Orthorhombic TaRu3Co2Al4 from first principles

The starting structure is that of RuAl (Pm-3m), with 2/5 of the Ru replaced by Co and 1/5 of the Al replaced by Ta in one ordered arrangement.

The DFT code relaxed the cell in PBEsol, with the DFT code's soft PAW datasets, plane waves to 420 eV, Gaussian smearing of 0.1 eV. That geometry also served for the hybrid HSE06. A copy was also relaxed with the machine-learned potential PET-OMat-S and r2SCAN.

Computing times, on virtual CPUs of a shared AMD EPYC server
Method | k-points | One run
PBEsol | 10×7×7 | 1.7 min on 2 CPUs
r2SCAN | 10×7×7 | 89 s on 2 CPUs
HSE06 | 10×7×7 | 2.5 min on 16 CPUs
PET-OMat-S | n/a | under 1 s on 1 CPU
PBEsol+DMFT (w2dynamics) | 12×8×8 | not given
One run is the wall time to compute the 10-atom cell from scratch, at fixed geometry with those k-points, plus any analysis of its bands, orbitals and charges, which differs between methods. DMFT's k-points and times are for primitive cells, which can have fewer atoms, and one run covers its bands and all the iterations of its loop.

HSE06 tends to make a metal's bands too wide and its moments too large, so a GGA is often nearer to measurement. The density of states is a broadened average over interpolated bands, and can be 20% or more from the value at the Fermi level itself. The spins were started parallel, and another order may lie lower.

Orthorhombic, Amm2 (No. 38), with a = 3.033 Å, b = 4.179 Å, c = 20.599 Å
Al 2a (0, 0, 0.9989), 2a (0, 0, 0.4058), 2a (0, 0, 0.1965), 2a (0, 0, 0.5954)
Co 2b (1/2, 0, 0.4972), 2b (1/2, 0, 0.9029)
Ru 2b (1/2, 0, 0.3042), 2b (1/2, 0, 0.7002), 2b (1/2, 0, 0.0961)
Ta 2a (0, 0, 0.8028)

At 0 K, PBEsol finds no imaginary vibration at the zone centre.

Property | PBEsol | HSE06 | PET-OMat-S | r2SCAN
Formation energy (eV/atom) | −0.602 | n/a | −0.608 | −0.628
Spin moment per atom (μB) | 0.01 | 0.08 | n/a | 0.05
Volume per atom (Å³) | 13.05 | n/a | 13.44 | 13.18
Bulk modulus (GPa) | 217 | n/a | 196 | 213
Density of states at E_F (states/eV per atom) | 0.38 | 0.23 | n/a | 0.29
Shear modulus (GPa) | 118 | n/a | 111 | 124
Debye temperature from elasticity (K) | 508 | n/a | 495 | 522
Highest phonon at Γ (cm⁻¹) | 385 | n/a | 373 | 390

It has no band gap in PBEsol, and the states at the Fermi level are mainly Co d and Ru d. It has none in HSE06 either. Dynamical mean-field theory (PBEsol+DMFT in w2dynamics; U = 7.3 eV and J = 0.88 eV on Co d; U = 4.7 eV and J = 0.62 eV on Ru d) describes the paramagnet at 600 K. Such results depend on U and J. The paramagnet is a Fermi liquid. It has a mass enhancement of 1.3 and no large unscreened d moment.